Ba3SrHf2Se8 (Pm)

Ba3SrHf2Se8 was derived from Ba2HfSe4 (P21/m) by replacing 25% of the Ba by Sr in an ordered pattern.

We optimised the atoms and lattice with plane-wave HSE06 in VASP, keeping the symmetry. We then ran G0W0@PBE (VASP) on the result. For comparison we relaxed it with r2SCAN (VASP).

Computing times, on virtual CPUs of a shared Intel Xeon server
Method | k-points | One run
HSE06 (VASP) | 2×2×2 | not given
r2SCAN (VASP) | 4×4×3 | not given
GLLB-SC (GPAW) | 4×4×3 | 6.5 min on 2 CPUs
SOGGA11-X (VASP) | 2×2×2 | not given
G0W0@PBE (VASP) | 2×2×2 | not given
evGW@r2SCAN (VASP) | 2×1×1 | not given
One run is the wall time to compute the 14-atom cell from scratch, at fixed geometry with those k-points, plus any analysis of its bands, orbitals and charges, which differs between methods. Semilocal runs correct the energies, forces and stresses of HSE06 (VASP) for a coarse k-mesh, and a single run's time leaves them out.

The G0W0@PBE gap is rough, as its basis and k-mesh aren't fully converged. The HSE06 k-mesh is coarse, which can put its gap about 0.05 eV off.

The crystal is monoclinic (Pm). Its primitive cell in fractional coordinates:
a, b, c = 7.417, 7.291, 9.055 Å; α, β, γ = 90°, 108.18°, 90°
Se 0.5617 0.75 0.3655
Se 0.4273 0.25 0.6258
Se 0.5743 0.75 0.9156
Se 0.4168 0.25 0.0869
Se 0.0065 0.5103 0.7475
Se 0.9996 0.495 0.2558
Se 0.9996 0.005 0.2558
Se 0.0065 0.9897 0.7475
Sr 0.2182 0.75 0.0502
Ba 0.7878 0.25 0.9495
Ba 0.2645 0.75 0.5651
Ba 0.7369 0.25 0.4346
Hf 0.7648 0.75 0.1932
Hf 0.2355 0.25 0.8071

Property | HSE06 | G0W0@PBE | r2SCAN
Band gap (eV) | 2.96 | 3.24 | 2.50
Formation energy (eV/atom) | −1.918 | n/a | −1.988
Volume per atom (Å³) | 33.23 | n/a | 33.20
Harmonic-mean electron mass (m_e) | n/a | n/a | 0.637

In HSE06 the gap is direct; the valence edge is mainly Se p. evGW@r2SCAN tends to overestimate gaps. The self-consistent evGW@r2SCAN in the program VASP gives a band gap of 3.52 eV. SOGGA11-X typically makes a semiconductor's gap 1.6 eV too wide. The hybrid SOGGA11-X in the program VASP disagrees on the band gap, giving 4.68 eV.

At 0 K, the machine-learned potential MACE-MPA-0+D3(BJ) finds it unstable, with imaginary vibration at the zone centre (down to 37i cm⁻¹).